Crystal record: TaNiCo2Cu2 (Imm2)

TaNiCo2Cu2 was derived from TaPtCu4 (F-43m) by replacing Pt by Ni, then replacing 50% of the Cu by Co in an ordered pattern.

Method
r2SCAN: meta-GGA DFT (our DFT code), gave the structure
PBEsol: plane-wave DFT (our DFT code), relaxed for itself
PBEsol+SOC: plane-wave DFT (VASP), at the r2SCAN geometry

Computing times, on virtual CPUs of a shared AMD EPYC server
Method | k-points | One run
r2SCAN (our DFT code) | 10×10×10 | 2.7 min on 2 CPUs
PBEsol (our DFT code) | 10×10×10 | 2.3 min on 1 CPU
PBEsol+SOC (VASP) | 10×10×10 | not given
TM (VASP) | 10×10×10 | not given
r2SCAN+rVV10 (our DFT code) | 10×10×10 | 2.8 min on 1 CPU
HSE06 (our DFT code) | 8×8×8 | 87 s on 12 CPUs
PBEsol+DMFT (w2dynamics) | 10×10×10 | not given
One run is the wall time to compute the 6-atom cell from scratch, at fixed geometry with those k-points, plus any analysis of its bands, orbitals and charges, which differs between methods. DMFT's k-points and times are for primitive cells, which can have fewer atoms, and one run covers its bands and all the iterations of its loop.

r2SCAN tends to overstate a metal's moments. Bulk TaNiCo2Cu2 was computed with parallel spins. At its relaxed geometry under PBEsol, one antiparallel start ends within 15 meV per magnetic atom, so the true order is left open. That test may not hold for r2SCAN, which finds much larger moments.

Structure
The crystal is orthorhombic (Imm2). Its primitive cell in extended XYZ format, in Å:
6
Lattice="-0.0393 3.286 3.3481 3.286 -0.0393 3.3481 3.2468 3.2468 0" pbc="T T T"
Cu 4.07 2.424 4.167
Cu 2.424 4.07 4.167
Co 4.065 4.065 2.499
Co 2.428 2.428 2.499
Ta 3.247 3.247 0.019
Ni 4.87 4.87 5.065

Properties
Property | r2SCAN | PBEsol | PBEsol+SOC
Formation energy (eV/atom) | 0.062 | 0.002 | n/a
Spin moment per atom (μB) | 0.41 | 0.21 | 0.24
Volume per atom (Å³) | 12.05 | 11.76 | n/a
Bulk modulus (GPa) | n/a | 224 | n/a

It has no band gap in r2SCAN. Local-orbital PBEsol in the program CP2K has no result, as it failed a test of convergence. Dynamical mean-field theory (PBEsol+DMFT in w2dynamics; U = 7.3 eV and J = 0.88 eV on Co d; U = 8.5 eV and J = 0.93 eV on Ni d) describes the paramagnet at 600 K. Such results depend on U and J. The paramagnet is a Fermi liquid. It has a mass enhancement of 1.7 and no large unscreened d moment.

Stability
At 0 K, r2SCAN finds no imaginary vibration at the zone centre. In r2SCAN it is unstable against its elements.